Relaxed structures: YCuP

In YCuP, every Cu atom was replaced by Zn, Ag or Au. Each began in the structure of YCuP, and the atoms and the lattice relaxed within its symmetry.

YCuP (P-6m2), relaxed in optPBE-vdW (VASP):
{"group": "P-6m2", "cell": {"a": 3.965, "c": 3.945}, "sites": [["Cu", "1d", "1/3", "2/3", 0.5], ["P", "1f", "2/3", "1/3", 0.5], ["Y", "1a", 0, 0, 0]]}

YCuP (P-6m2), relaxed in LDA (GPAW):
{"group": "P-6m2", "cell": {"a": 3.866, "c": 3.849}, "sites": [["Cu", "1d", "1/3", "2/3", 0.5], ["P", "1f", "2/3", "1/3", 0.5], ["Y", "1a", 0, 0, 0]]}

YCuP (P-6m2), relaxed in HISS (our DFT code):
{"group": "P-6m2", "cell": {"a": 3.93, "c": 3.93}, "sites": [["Cu", "1d", "1/3", "2/3", 0.5], ["P", "1f", "2/3", "1/3", 0.5], ["Y", "1a", 0, 0, 0]]}

YCuP (P-6m2), relaxed in HSE06 (our DFT code):
{"group": "P-6m2", "cell": {"a": 3.938, "c": 3.933}, "sites": [["Cu", "1d", "1/3", "2/3", 0.5], ["P", "1f", "2/3", "1/3", 0.5], ["Y", "1a", 0, 0, 0]]}

YZnP (P-6m2), relaxed in optPBE-vdW (VASP):
{"group": "P-6m2", "cell": {"a": 4.102, "c": 3.884}, "sites": [["P", "1f", "2/3", "1/3", 0.5], ["Y", "1a", 0, 0, 0], ["Zn", "1d", "1/3", "2/3", 0.5]]}

YZnP (P-6m2), relaxed in LDA (GPAW):
{"group": "P-6m2", "cell": {"a": 3.959, "c": 3.806}, "sites": [["P", "1f", "2/3", "1/3", 0.5], ["Y", "1a", 0, 0, 0], ["Zn", "1d", "1/3", "2/3", 0.5]]}

YZnP (P-6m2), relaxed in r2SCAN (our DFT code):
{"group": "P-6m2", "cell": {"a": 4.026, "c": 3.931}, "sites": [["P", "1f", "2/3", "1/3", 0.5], ["Y", "1a", 0, 0, 0], ["Zn", "1d", "1/3", "2/3", 0.5]]}

YZnP (P-6m2), relaxed in HISS (our DFT code):
{"group": "P-6m2", "cell": {"a": 4.026, "c": 3.907}, "sites": [["P", "1f", "2/3", "1/3", 0.5], ["Y", "1a", 0, 0, 0], ["Zn", "1d", "1/3", "2/3", 0.5]]}

YZnP (P-6m2), relaxed in HSE06 (our DFT code):
{"group": "P-6m2", "cell": {"a": 4.053, "c": 3.889}, "sites": [["P", "1f", "2/3", "1/3", 0.5], ["Y", "1a", 0, 0, 0], ["Zn", "1d", "1/3", "2/3", 0.5]]}

YAgP (P-6m2), unstable to distortion according to a learned potential, relaxed in optPBE-vdW (VASP):
{"group": "P-6m2", "cell": {"a": 4.252, "c": 3.909}, "sites": [["Ag", "1d", "1/3", "2/3", 0.5], ["P", "1f", "2/3", "1/3", 0.5], ["Y", "1a", 0, 0, 0]]}

YAgP (P-6m2), unstable to distortion according to a learned potential, relaxed in LDA (GPAW):
{"group": "P-6m2", "cell": {"a": 4.134, "c": 3.816}, "sites": [["Ag", "1d", "1/3", "2/3", 0.5], ["P", "1f", "2/3", "1/3", 0.5], ["Y", "1a", 0, 0, 0]]}

YAgP (P-6m2), unstable to distortion according to a learned potential, relaxed in r2SCAN (our DFT code):
{"group": "P-6m2", "cell": {"a": 4.201, "c": 3.938}, "sites": [["Ag", "1d", "1/3", "2/3", 0.5], ["P", "1f", "2/3", "1/3", 0.5], ["Y", "1a", 0, 0, 0]]}

YAgP (P-6m2), unstable to distortion according to a learned potential, relaxed in HISS (our DFT code):
{"group": "P-6m2", "cell": {"a": 4.193, "c": 3.936}, "sites": [["Ag", "1d", "1/3", "2/3", 0.5], ["P", "1f", "2/3", "1/3", 0.5], ["Y", "1a", 0, 0, 0]]}

YAgP (P-6m2), unstable to distortion according to a learned potential, relaxed in HSE06 (our DFT code):
{"group": "P-6m2", "cell": {"a": 4.201, "c": 3.934}, "sites": [["Ag", "1d", "1/3", "2/3", 0.5], ["P", "1f", "2/3", "1/3", 0.5], ["Y", "1a", 0, 0, 0]]}

YAuP (P-6m2), relaxed in optPBE-vdW (VASP):
{"group": "P-6m2", "cell": {"a": 4.24, "c": 3.927}, "sites": [["Au", "1d", "1/3", "2/3", 0.5], ["P", "1f", "2/3", "1/3", 0.5], ["Y", "1a", 0, 0, 0]]}

YAuP (P-6m2), relaxed in LDA (GPAW):
{"group": "P-6m2", "cell": {"a": 4.14, "c": 3.841}, "sites": [["Au", "1d", "1/3", "2/3", 0.5], ["P", "1f", "2/3", "1/3", 0.5], ["Y", "1a", 0, 0, 0]]}

YAuP (P-6m2), relaxed in r2SCAN (our DFT code):
{"group": "P-6m2", "cell": {"a": 4.175, "c": 3.97}, "sites": [["Au", "1d", "1/3", "2/3", 0.5], ["P", "1f", "2/3", "1/3", 0.5], ["Y", "1a", 0, 0, 0]]}

YAuP (P-6m2), relaxed in HISS (our DFT code):
{"group": "P-6m2", "cell": {"a": 4.159, "c": 3.96}, "sites": [["Au", "1d", "1/3", "2/3", 0.5], ["P", "1f", "2/3", "1/3", 0.5], ["Y", "1a", 0, 0, 0]]}

YAuP (P-6m2), relaxed in HSE06 (our DFT code):
{"group": "P-6m2", "cell": {"a": 4.172, "c": 3.955}, "sites": [["Au", "1d", "1/3", "2/3", 0.5], ["P", "1f", "2/3", "1/3", 0.5], ["Y", "1a", 0, 0, 0]]}

YZnP (P-6m2), held on the lattice of YCuP, relaxed in PBEsol (our DFT code):
{"group": "P-6m2", "cell": {"a": 3.894, "c": 3.892}, "sites": [["P", "1f", "2/3", "1/3", 0.5], ["Y", "1a", 0, 0, 0], ["Zn", "1d", "1/3", "2/3", 0.5]]}

YZnP (P-6m2), held on the lattice of YCuP, relaxed in optPBE-vdW (VASP):
{"group": "P-6m2", "cell": {"a": 3.965, "c": 3.946}, "sites": [["P", "1f", "2/3", "1/3", 0.5], ["Y", "1a", 0, 0, 0], ["Zn", "1d", "1/3", "2/3", 0.5]]}

YZnP (P-6m2), held on the lattice of YCuP, relaxed in LDA (GPAW):
{"group": "P-6m2", "cell": {"a": 3.866, "c": 3.849}, "sites": [["P", "1f", "2/3", "1/3", 0.5], ["Y", "1a", 0, 0, 0], ["Zn", "1d", "1/3", "2/3", 0.5]]}

YZnP (P-6m2), held on the lattice of YCuP, relaxed in r2SCAN (our DFT code):
{"group": "P-6m2", "cell": {"a": 3.917, "c": 3.962}, "sites": [["P", "1f", "2/3", "1/3", 0.5], ["Y", "1a", 0, 0, 0], ["Zn", "1d", "1/3", "2/3", 0.5]]}

YZnP (P-6m2), held on the lattice of YCuP, relaxed in HISS (our DFT code):
{"group": "P-6m2", "cell": {"a": 3.93, "c": 3.93}, "sites": [["P", "1f", "2/3", "1/3", 0.5], ["Y", "1a", 0, 0, 0], ["Zn", "1d", "1/3", "2/3", 0.5]]}

YZnP (P-6m2), held on the lattice of YCuP, relaxed in HSE06 (our DFT code):
{"group": "P-6m2", "cell": {"a": 3.938, "c": 3.933}, "sites": [["P", "1f", "2/3", "1/3", 0.5], ["Y", "1a", 0, 0, 0], ["Zn", "1d", "1/3", "2/3", 0.5]]}
